Relaxed structures: ZrTe5

Sheets with different numbers of (010) layers were taken from layered ZrTe5, stacked as in the bulk. Each sheet stands free in vacuum, and its atoms and in-plane lattice relaxed.

ZrTe5 (Cmcm), relaxed in LDA (CP2K):
{"group": "Cmcm", "cell": {"a": 3.967, "b": 14.416, "c": 13.548}, "sites": [["Te", "4c", 0, 0.3382, 0.25], ["Te", "8f", 0, 0.0705, 0.1473], ["Te", "8f", 0, 0.2081, 0.5658], ["Zr", "4c", 0, 0.3159, 0.75]]}

A sheet of ZrTe5 (Cmcm), 1 layer, relaxed in LDA (CP2K):
12
Lattice="13.5607 0 0 0 3.9782 0 0 0 18.2548" pbc="T T F"
Te 8.786 0 6.535
Te 11.555 0 6.535
Te 3.39 1.989 7.867
Zr 10.171 1.989 8.17
Te 0.9 0 8.532
Te 5.88 0 8.532
Te 7.68 1.989 9.723
Te 12.661 1.989 9.723
Zr 3.39 0 10.084
Te 10.171 0 10.388
Te 2.006 1.989 11.72
Te 4.774 1.989 11.72

A sheet of ZrTe5 (Cmcm), 2 layers, relaxed in LDA (CP2K):
24
Lattice="13.5529 0 0 0 3.9659 0 0 0 25.416" pbc="T T F"
Te 8.775 0 6.514
Te 11.554 0 6.514
Te 3.388 1.983 7.851
Zr 10.165 1.983 8.141
Te 0.903 0 8.509
Te 5.873 0 8.509
Te 7.673 1.983 9.701
Te 12.656 1.983 9.701
Zr 3.388 0 10.079
Te 10.165 0 10.373
Te 1.992 1.983 11.707
Te 4.784 1.983 11.707
Te 8.769 1.983 13.709
Te 11.561 1.983 13.709
Te 3.388 0 15.043
Zr 10.165 0 15.337
Te 0.897 1.983 15.715
Te 5.88 1.983 15.715
Te 7.68 0 16.907
Te 12.65 0 16.907
Zr 3.388 1.983 17.275
Te 10.165 1.983 17.565
Te 1.999 0 18.902
Te 4.777 0 18.902

A sheet of ZrTe5 (Cmcm), 3 layers, relaxed in r2SCAN+D3(BJ) (our DFT code):
36
Lattice="13.6824 0 0 0 4.0225 0 0 0 32.5772" pbc="T T F"
Te 8.889 0 6.19
Te 11.635 0 6.19
Te 3.421 2.011 7.686
Zr 10.262 2.011 7.879
Te 0.904 0 8.334
Te 5.937 0 8.334
Te 7.741 2.011 9.459
Te 12.782 2.011 9.459
Zr 3.421 0 9.916
Te 10.262 0 10.105
Te 2.045 2.011 11.601
Te 4.796 2.011 11.601
Te 8.883 2.011 13.588
Te 11.64 2.011 13.588
Te 3.421 0 15.08
Zr 10.262 0 15.267
Te 0.9 2.011 15.726
Te 5.941 2.011 15.726
Te 7.741 0 16.851
Te 12.782 0 16.851
Zr 3.421 2.011 17.31
Te 10.262 2.011 17.497
Te 2.042 0 18.989
Te 4.799 0 18.989
Te 8.886 0 20.976
Te 11.638 0 20.976
Te 3.421 2.011 22.472
Zr 10.262 2.011 22.661
Te 0.9 0 23.118
Te 5.941 0 23.118
Te 7.745 2.011 24.243
Te 12.778 2.011 24.243
Zr 3.421 0 24.698
Te 10.262 0 24.892
Te 2.048 2.011 26.387
Te 4.794 2.011 26.387

A sheet of ZrTe5 (Cmcm), 3 layers, relaxed in PBE+D3(BJ) (GPAW):
36
Lattice="13.5219 0 0 0 3.9699 0 0 0 32.5772" pbc="T T F"
Te 8.753 0 6.493
Te 11.53 0 6.493
Te 3.38 1.985 7.849
Zr 10.141 1.985 8.159
Te 0.89 0 8.525
Te 5.871 0 8.525
Te 7.649 1.985 9.73
Te 12.634 1.985 9.73
Zr 3.38 0 10.094
Te 10.141 0 10.399
Te 1.987 1.985 11.753
Te 4.774 1.985 11.753
Te 8.744 1.985 13.664
Te 11.538 1.985 13.664
Te 3.38 0 15.02
Zr 10.141 0 15.316
Te 0.888 1.985 15.688
Te 5.873 1.985 15.688
Te 7.649 0 16.889
Te 12.634 0 16.889
Zr 3.38 1.985 17.261
Te 10.141 1.985 17.557
Te 1.983 0 18.913
Te 4.778 0 18.913
Te 8.748 0 20.824
Te 11.535 0 20.824
Te 3.38 1.985 22.178
Zr 10.141 1.985 22.483
Te 0.888 0 22.848
Te 5.873 0 22.848
Te 7.651 1.985 24.053
Te 12.632 1.985 24.053
Zr 3.38 0 24.418
Te 10.141 0 24.728
Te 1.992 1.985 26.084
Te 4.769 1.985 26.084

A sheet of ZrTe5 (Cmcm), 3 layers, relaxed in LDA (CP2K):
36
Lattice="13.5501 0 0 0 3.9693 0 0 0 32.5772" pbc="T T F"
Te 8.776 0 6.488
Te 11.549 0 6.488
Te 3.388 1.985 7.817
Zr 10.163 1.985 8.121
Te 0.901 0 8.478
Te 5.874 0 8.478
Te 7.67 1.985 9.676
Te 12.655 1.985 9.676
Zr 3.388 0 10.039
Te 10.163 0 10.347
Te 1.996 1.985 11.674
Te 4.779 1.985 11.674
Te 8.768 1.985 13.695
Te 11.557 1.985 13.695
Te 3.388 0 15.025
Zr 10.163 0 15.324
Te 0.897 1.985 15.691
Te 5.878 1.985 15.691
Te 7.672 0 16.886
Te 12.653 0 16.886
Zr 3.388 1.985 17.253
Te 10.163 1.985 17.552
Te 1.993 0 18.883
Te 4.782 0 18.883
Te 8.771 0 20.903
Te 11.554 0 20.903
Te 3.388 1.985 22.23
Zr 10.163 1.985 22.538
Te 0.895 0 22.902
Te 5.88 0 22.902
Te 7.676 1.985 24.099
Te 12.65 1.985 24.099
Zr 3.388 0 24.456
Te 10.163 0 24.76
Te 2.001 1.985 26.09
Te 4.774 1.985 26.09
